Relaxed structures: Sr3TiMoO7

A uniaxial stress strained Sr3TiMoO7 along [100]. Positive strain is tensile. The atoms and the rest of the lattice relaxed, so that the only stress is the imposed one.

Sr3TiMoO7 (I4mm), -1.6% uniaxial strain along [100], relaxed in PBEsol (VASP):
{"group": "Imm2", "cell": {"a": 3.834, "b": 3.908, "c": 20.622}, "sites": [["Mo", "2b", 0, 0.5, 0.9035], ["O", "2a", 0, 0, 0.0962], ["O", "2a", 0, 0, 0.4034], ["O", "2a", 0, 0, 0.5962], ["O", "2a", 0, 0, 0.9035], ["O", "2b", 0, 0.5, 0.0016], ["O", "2b", 0, 0.5, 0.1939], ["O", "2b", 0, 0.5, 0.803], ["Sr", "2b", 0, 0.5, 0.3115], ["Sr", "2b", 0, 0.5, 0.5054], ["Sr", "2b", 0, 0.5, 0.6841], ["Ti", "2b", 0, 0.5, 0.0978]]}

Sr3TiMoO7 (I4mm), -0.8% uniaxial strain along [100], relaxed in PBEsol (VASP):
{"group": "Imm2", "cell": {"a": 3.865, "b": 3.901, "c": 20.572}, "sites": [["Mo", "2a", 0, 0, 0.9035], ["O", "2a", 0, 0, 0.0015], ["O", "2a", 0, 0, 0.194], ["O", "2a", 0, 0, 0.803], ["O", "2b", 0, 0.5, 0.0962], ["O", "2b", 0, 0.5, 0.4035], ["O", "2b", 0, 0.5, 0.5962], ["O", "2b", 0, 0.5, 0.9034], ["Sr", "2a", 0, 0, 0.3117], ["Sr", "2a", 0, 0, 0.5054], ["Sr", "2a", 0, 0, 0.6839], ["Ti", "2a", 0, 0, 0.0978]]}

Sr3TiMoO7 (I4mm), +0.8% uniaxial strain along [100], relaxed in PBEsol (VASP):
{"group": "Imm2", "cell": {"a": 3.891, "b": 3.927, "c": 20.484}, "sites": [["Mo", "2b", 0, 0.5, 0.0966], ["O", "2a", 0, 0, 0.0965], ["O", "2a", 0, 0, 0.4039], ["O", "2a", 0, 0, 0.5966], ["O", "2a", 0, 0, 0.9039], ["O", "2b", 0, 0.5, 0.1971], ["O", "2b", 0, 0.5, 0.8059], ["O", "2b", 0, 0.5, 0.9985], ["Sr", "2b", 0, 0.5, 0.3164], ["Sr", "2b", 0, 0.5, 0.4946], ["Sr", "2b", 0, 0.5, 0.6879], ["Ti", "2b", 0, 0.5, 0.9021]]}

Sr3TiMoO7 (I4mm), +1.6% uniaxial strain along [100], relaxed in PBEsol (VASP):
{"group": "Imm2", "cell": {"a": 3.884, "b": 3.959, "c": 20.447}, "sites": [["Mo", "2b", 0, 0.5, 0.0966], ["O", "2a", 0, 0, 0.0966], ["O", "2a", 0, 0, 0.4038], ["O", "2a", 0, 0, 0.5966], ["O", "2a", 0, 0, 0.9039], ["O", "2b", 0, 0.5, 0.1971], ["O", "2b", 0, 0.5, 0.8059], ["O", "2b", 0, 0.5, 0.9985], ["Sr", "2b", 0, 0.5, 0.3165], ["Sr", "2b", 0, 0.5, 0.4946], ["Sr", "2b", 0, 0.5, 0.6877], ["Ti", "2b", 0, 0.5, 0.9021]]}

Sr3TiMoO7 (I4mm), +1.6% uniaxial strain along [100], other dimensions held, relaxed in PBEsol (VASP):
{"group": "Imm2", "cell": {"a": 3.896, "b": 3.959, "c": 20.533}, "sites": [["Mo", "2a", 0, 0, 0.0965], ["O", "2a", 0, 0, 0.1969], ["O", "2a", 0, 0, 0.8062], ["O", "2a", 0, 0, 0.9985], ["O", "2b", 0, 0.5, 0.0965], ["O", "2b", 0, 0.5, 0.4039], ["O", "2b", 0, 0.5, 0.5967], ["O", "2b", 0, 0.5, 0.9039], ["Sr", "2a", 0, 0, 0.3165], ["Sr", "2a", 0, 0, 0.4945], ["Sr", "2a", 0, 0, 0.6878], ["Ti", "2a", 0, 0, 0.9021]]}
